BaPbAs (P21/m)

BaPbAs was modelled from BaSbAs (P21/m) by replacing Sb by Pb.

How was it computed?
We optimised the atoms and lattice with plane-wave r2SCAN in VASP, keeping the symmetry. We then ran TM (VASP) on the result. For comparison we relaxed it with PBEsol (GPAW) and the machine-learned potential PET-MAD-S 1.6.

Computing times, on virtual CPUs of a shared Intel Xeon server
Method | k-points | One run
r2SCAN (VASP) | 9×9×4 | not given
r2SCAN (GPAW) | 9×9×4 | 5.7 min on 8 CPUs
PBEsol (GPAW) | 9×9×4 | 5.1 min on 4 CPUs
LAK (VASP) | 9×9×4 | not given
TM (VASP) | 9×9×4 | not given
HSE06 (VASP) | 5×5×3 | not given
PET-MAD-S 1.6 | n/a | under 1 s on 1 CPU
One run is the wall time to compute the 6-atom cell from scratch, at fixed geometry with those k-points, plus any analysis of its bands, orbitals and charges, which differs between methods.

To within 0.02 Å, the relaxed crystal has the higher symmetry Cmcm. A machine-learned potential finds that this structure, once disturbed, distorts and gains at least 36 meV per atom. In a test of crystals so near a higher symmetry, about one in twenty had stopped over 1 meV per atom short of its minimum. TM is Tao and Mo's meta-GGA, which comes from an expansion of the density matrix. The density of states is a broadened average over interpolated bands, and can be 20% or more from the value at the Fermi level itself.

Where are the atoms?
data_BaPbAs
_symmetry_space_group_name_H-M 'P21/m'
_symmetry_Int_Tables_number 11
_cell_length_a 4.646
_cell_length_b 4.307
_cell_length_c 10.481
_cell_angle_alpha 90
_cell_angle_beta 102.78
_cell_angle_gamma 90
loop_
_atom_site_label
_atom_site_fract_x
_atom_site_fract_y
_atom_site_fract_z
As1 0.5328 0.25 0.0656
Pb1 0.2646 0.25 0.5292
Ba1 0.0942 0.75 0.1887

What is known of its stability?
At 0 K, PET-MAD-S 1.6 finds a vibration that is very soft or unstable.

What does the calculation predict?
Method | Formation energy (eV/atom) | Volume per atom (Å³) | Bulk modulus (GPa) | Density of states at E_F (states/eV per atom)
r2SCAN | −0.756 | 34.09 | n/a | 0.56
PBEsol | −0.604 | 32.68 | n/a | 0.63
PET-MAD-S 1.6 | −0.774 | 34.47 | 32 | n/a
TM | n/a | n/a | n/a | 0.64

It has no band gap in r2SCAN.